Trigonal La3N2S from first principles

The starting structure is a calculated one from the Open Quantum Materials Database.

Method
Our DFT code relaxed the cell in r2SCAN, with our DFT code's soft PAW datasets, plane waves to 500 eV, Gaussian smearing of 0.1 eV. A copy was also relaxed with PBEsol (our DFT code) and the machine-learned potential SevenNet-0.

Computing times, on virtual CPUs of a shared AMD EPYC server
Method | k-points | One run
r2SCAN (our DFT code) | 12×12×4 | 40 s on 1 CPU
r2SCAN (VASP) | 12×12×4 | not given
PBEsol (our DFT code) | 12×12×4 | 28 s on 1 CPU
r2SCAN+SOC (our DFT code) | 12×12×4 | 40 s on 2 CPUs
HSE06 (our DFT code) | 11×11×4 | 31 s on 6 CPUs
SevenNet-0 | n/a | under 1 s on 1 CPU
One run is the wall time to compute the 6-atom cell from scratch, at fixed geometry with those k-points, plus any analysis of its bands, orbitals and charges, which differs between methods.

The formation energy's elemental references include the S8 molecule. The density of states is a broadened average over interpolated bands, and can be 20% or more from the value at the Fermi level itself.

Structure
The crystal is trigonal (P-3m1). Its primitive cell in JSON:
{"lattice_angstrom": [[3.8322, 0.0, 0.0], [-1.9161, 3.3188, 0.0], [0.0, 0.0, 9.7913]], "species": ["N", "N", "S", "La", "La", "La"], "fractional": [[0.3333, 0.6667, 0.8372], [0.6667, 0.3333, 0.1628], [0.0, 0.0, 0.5], [0.0, 0.0, 0.0], [0.3333, 0.6667, 0.2973], [0.6667, 0.3333, 0.7027]]}

Properties
Property | Method and value
Formation energy (eV/atom) | r2SCAN gives −1.861, PBEsol gives −1.697, SevenNet-0 gives −1.657
Volume per atom (Å³) | r2SCAN gives 20.76, PBEsol gives 20.07, SevenNet-0 gives 20.85
Bulk modulus (GPa) | PBEsol gives 114, SevenNet-0 gives 100
Density of states at E_F (states/eV per atom) | r2SCAN gives 0.24, PBEsol gives 0.24

It has no band gap in r2SCAN, and the states at the Fermi level are mainly La d. It has none in HSE06 either.

Stability
At 0 K, PBEsol finds no imaginary vibration at the zone centre, though SevenNet-0 finds it unstable, with imaginary vibration in a supercell of 24 atoms (down to 51i cm⁻¹).